Orthorhombic La2CuZn from first principles

La2CuZn was built from La2CuAl (Pmm2) by replacing Al by Zn.

We optimised the atoms and lattice with plane-wave PBEsol in our DFT code, keeping the symmetry. For comparison we relaxed it with the machine-learned potential PET-OMat-S.

Computing times, on virtual CPUs of a shared AMD EPYC server
Method | k-points | One run
PBEsol (our DFT code) | 11×8×7 | 49 s on 1 CPU
r2SCAN (our DFT code) | 11×8×7 | 75 s on 1 CPU
mBEEF (VASP) | 11×8×7 | not given
HSE06 (our DFT code) | 9×7×6 | 80 s on 4 CPUs
PET-OMat-S | n/a | under 1 s on 1 CPU
One run is the wall time to compute the 4-atom cell from scratch, at fixed geometry with those k-points, plus any analysis of its bands, orbitals and charges, which differs between methods.

The plasma energy is the unscreened one, from the bands' slopes on the Fermi surface, which was sampled on a fine grid of its own, and not on the k-mesh. It is not the plasmon's energy, which is shifted by transitions between bands. Among metals that have been measured, Drude fits to optical data mostly come within 10% of such values for simple and noble metals. They are up to about 40% lower for transition metals and their compounds, and lower still for strongly correlated ones. The mean over directions is a root mean square. The resistivity is only the part that phonons cause in a perfect, ordered crystal, by the Boltzmann equation with harmonic phonons and no thermal expansion. In tests, half of 74 compounds measured 1.1 to 2 times r2SCAN's value, or 1.2 to 2.1 times PBEsol's, in part from their defects. A quarter measured more, carbides often several times as much, and a few about a third less than was computed. With a mean free path under about 3 nm a real metal's resistivity begins to saturate. That is left out, and may be why PBEsol puts titanium's and vanadium's about 25% high. The mean over directions is the inverse of the mean conductivity, and is near a polycrystal's value.

The crystal is orthorhombic (Pmm2). Its primitive cell in POSCAR format:
La2CuZn
1.0
3.6201 0 0
0 4.7538 0
0 0 5.3656
Zn Cu La
1 1 2
Direct
0.5 0.5 0.8664
0.5 0 0.5504
0 0 0.0024
0 0.5 0.403

Property | Method and value
Formation energy (eV/atom) | PBEsol gives −0.183, PET-OMat-S gives −0.222
Volume per atom (Å³) | PBEsol gives 23.08, PET-OMat-S gives 25.20
Resistivity from phonons at 300 K (mean over directions), in μΩ cm | PBEsol gives 65.4
Drude plasma energy (mean over directions), in eV | PBEsol gives 3.96

It has no band gap in PBEsol. It has none in HSE06 either. LDA in the program GPAW has no result, as it didn't converge within the allowed steps.

At 0 K, PBEsol finds no imaginary vibration in a supercell of 96 atoms, though r2SCAN in our DFT code finds an imaginary vibration in a supercell of 96 atoms, which may only come from too few k-points.